Relaxed structures: GaAlNP

One point defect at a time was put into GaAlNP: Al vacancy; P vacancy. The perfect cell has 28 atoms. Its lattice was held, and the atoms relaxed.

A neutral Al vacancy in GaAlNP (R3m), 28-atom cell, spin-polarized, relaxed in PBE (VASP) (doubtful: the result may have an error that comes from the set-up or the analysis):
27
Lattice="5.3235 -1.0245 -5.8474 1.7745 -5.1226 5.8474 -3.549 -4.0981 -5.8474" pbc="T T T"
N 1.763 -5.12 -9.423
P 0.045 -6.257 -6.58
P 3.604 -6.125 -6.602
P 1.626 -3.007 -6.59
Al 1.884 -7.292 -5.582
Al -0.146 -4.147 -5.592
Al 3.458 -4.049 -5.578
N 1.774 -7.209 -3.707
N -0.034 -4.084 -3.705
N 3.567 -4.119 -3.686
Ga 3.561 -8.312 -3.13
Ga -0.017 -8.165 -3.118
Ga 5.366 -5.183 -3.11
Ga -1.899 -5.074 -3.127
Ga 1.773 -5.12 -3.123
Ga -0.02 -2.044 -3.136
Ga 3.634 -1.982 -3.119
P -0.33 -8.316 -0.761
P -0.223 -1.67 -0.761
P 5.981 -5.535 -0.726
P 1.811 -5.03 -0.743
Al 0.038 -6.222 0.209
Al 3.695 -6.073 0.242
Al 1.63 -2.888 0.229
N 0 -6.196 2.092
N 3.593 -6.109 2.123
N 1.708 -3.02 2.105

A neutral P vacancy in GaAlNP (R3m), 28-atom cell, relaxed in PBE (VASP):
{"group": "R3", "cell": {"a": 9.39, "c": 17.542}, "sites": [["Al", "3a", 0, 0, 0.1281], ["Al", "9b", 0.06, 0.2449, 0.7969], ["Al", "9b", 0.1719, 0.7042, 0.1272], ["Ga", "3a", 0, 0, 0.6639], ["Ga", "9b", 0.0479, 0.2384, 0.3185], ["Ga", "9b", 0.1393, 0.7107, 0.6541], ["N", "3a", 0, 0, 0.0201], ["N", "9b", 0.0507, 0.2387, 0.6879], ["N", "9b", 0.1473, 0.7145, 0.0197], ["P", "9b", 0.0632, 0.2506, 0.1837], ["P", "9b", 0.1431, 0.7289, 0.5184]]}
